Relaxed structures: SnPt2S6

In SnPt2S6, every Sn atom was replaced by Ti, V, Zr or Hf. Each began in the structure of SnPt2S6, and the atoms and the lattice relaxed within its symmetry.

SnPt2S6 (C2/m), relaxed in rVV10:
{"group": "C2/m", "cell": {"a": 11.312, "b": 3.65, "c": 10.025, "beta": 112.46}, "sites": [["Pt", "4i", 0.1686, 0.5, 0.336], ["S", "4i", 0.0143, 0, 0.2665], ["S", "4i", 0.1772, 0.5, 0.5814], ["S", "4i", 0.1775, 0.5, 0.0985], ["Sn", "2a", 0, 0, 0]]}

SnPt2S6 (C2/m), relaxed in HSE06+D3(BJ):
{"group": "C2/m", "cell": {"a": 10.979, "b": 3.542, "c": 9.727, "beta": 112.59}, "sites": [["Pt", "4i", 0.1688, 0.5, 0.3359], ["S", "4i", 0.0133, 0, 0.2657], ["S", "4i", 0.1766, 0.5, 0.5815], ["S", "4i", 0.1775, 0.5, 0.0968], ["Sn", "2a", 0, 0, 0]]}

TiPt2S6 (C2/m), unstable to distortion according to a learned potential, relaxed in rVV10:
{"group": "C2/m", "cell": {"a": 11.566, "b": 3.55, "c": 9.889, "beta": 115.89}, "sites": [["Pt", "4i", 0.1632, 0.5, 0.329], ["S", "4i", 0.0029, 0, 0.2506], ["S", "4i", 0.1644, 0.5, 0.0815], ["S", "4i", 0.1787, 0.5, 0.5807], ["Ti", "2a", 0, 0, 0]]}

TiPt2S6 (C2/m), unstable to distortion according to a learned potential, relaxed in HSE06+D3(BJ):
{"group": "C2/m", "cell": {"a": 11.214, "b": 3.454, "c": 9.559, "beta": 115.64}, "sites": [["Pt", "4i", 0.1632, 0.5, 0.3291], ["S", "4i", 0.0026, 0, 0.2536], ["S", "4i", 0.1661, 0.5, 0.0804], ["S", "4i", 0.1784, 0.5, 0.582], ["Ti", "2a", 0, 0, 0]]}

VPt2S6 (C2/m), spin-polarized, unstable to distortion according to a learned potential, relaxed in HSE06+D3(BJ):
{"group": "C2/m", "cell": {"a": 11.015, "b": 3.415, "c": 9.611, "beta": 114.58}, "sites": [["Pt", "4i", 0.1644, 0.5, 0.3299], ["S", "4i", 0.0016, 0, 0.248], ["S", "4i", 0.1651, 0.5, 0.0831], ["S", "4i", 0.1745, 0.5, 0.5797], ["V", "2a", 0, 0, 0]]}

ZrPt2S6 (C2/m), unstable to distortion according to a learned potential, relaxed in rVV10:
{"group": "C2/m", "cell": {"a": 11.706, "b": 3.634, "c": 9.954, "beta": 115.97}, "sites": [["Pt", "4i", 0.164, 0.5, 0.332], ["S", "4i", 0.0077, 0, 0.2657], ["S", "4i", 0.1734, 0.5, 0.0881], ["S", "4i", 0.1822, 0.5, 0.5823], ["Zr", "2a", 0, 0, 0]]}

ZrPt2S6 (C2/m), unstable to distortion according to a learned potential, relaxed in HSE06+D3(BJ):
{"group": "C2/m", "cell": {"a": 11.353, "b": 3.539, "c": 9.611, "beta": 115.75}, "sites": [["Pt", "4i", 0.1639, 0.5, 0.3319], ["S", "4i", 0.0078, 0, 0.2698], ["S", "4i", 0.1759, 0.5, 0.0873], ["S", "4i", 0.1822, 0.5, 0.584], ["Zr", "2a", 0, 0, 0]]}

HfPt2S6 (C2/m), relaxed in r2SCAN+D3(BJ):
{"group": "C2/m", "cell": {"a": 11.71, "b": 3.565, "c": 9.856, "beta": 116.36}, "sites": [["Hf", "2a", 0, 0, 0], ["Pt", "4i", 0.1651, 0.5, 0.3327], ["S", "4i", 0.0111, 0, 0.2647], ["S", "4i", 0.1707, 0.5, 0.0888], ["S", "4i", 0.1835, 0.5, 0.5812]]}

HfPt2S6 (C2/m), relaxed in rVV10:
{"group": "C2/m", "cell": {"a": 11.678, "b": 3.623, "c": 9.968, "beta": 115.68}, "sites": [["Hf", "2a", 0, 0, 0], ["Pt", "4i", 0.1647, 0.5, 0.3324], ["S", "4i", 0.0079, 0, 0.2633], ["S", "4i", 0.1718, 0.5, 0.0878], ["S", "4i", 0.1813, 0.5, 0.5816]]}

HfPt2S6 (C2/m), relaxed in HSE06+D3(BJ):
{"group": "C2/m", "cell": {"a": 11.331, "b": 3.532, "c": 9.64, "beta": 115.43}, "sites": [["Hf", "2a", 0, 0, 0], ["Pt", "4i", 0.1647, 0.5, 0.3326], ["S", "4i", 0.0084, 0, 0.2677], ["S", "4i", 0.1747, 0.5, 0.0877], ["S", "4i", 0.1814, 0.5, 0.5831]]}

VPt2S6 (C2/m), held on the lattice of SnPt2S6, spin-polarized, relaxed in r2SCAN+D3(BJ):
{"group": "C2/m", "cell": {"a": 11.364, "b": 3.578, "c": 9.916, "beta": 113.58}, "sites": [["Pt", "4i", 0.1663, 0.5, 0.333], ["S", "4i", 0.0131, 0, 0.2504], ["S", "4i", 0.1566, 0.5, 0.0851], ["S", "4i", 0.1813, 0.5, 0.581], ["V", "2a", 0, 0, 0]]}

VPt2S6 (C2/m), held on the lattice of SnPt2S6, spin-polarized, relaxed in rVV10:
{"group": "C2/m", "cell": {"a": 11.315, "b": 3.65, "c": 10.028, "beta": 112.49}, "sites": [["Pt", "4i", 0.1667, 0.5, 0.3327], ["S", "4i", 0.0108, 0, 0.2487], ["S", "4i", 0.157, 0.5, 0.0828], ["S", "4i", 0.179, 0.5, 0.5813], ["V", "2a", 0, 0, 0]]}

VPt2S6 (C2/m), held on the lattice of SnPt2S6, spin-polarized, relaxed in HSE06+D3(BJ):
{"group": "C2/m", "cell": {"a": 10.98, "b": 3.543, "c": 9.729, "beta": 112.61}, "sites": [["Pt", "4i", 0.1665, 0.5, 0.3322], ["S", "4i", 0.0101, 0, 0.2509], ["S", "4i", 0.1614, 0.5, 0.0846], ["S", "4i", 0.1783, 0.5, 0.5812], ["V", "2a", 0, 0, 0]]}
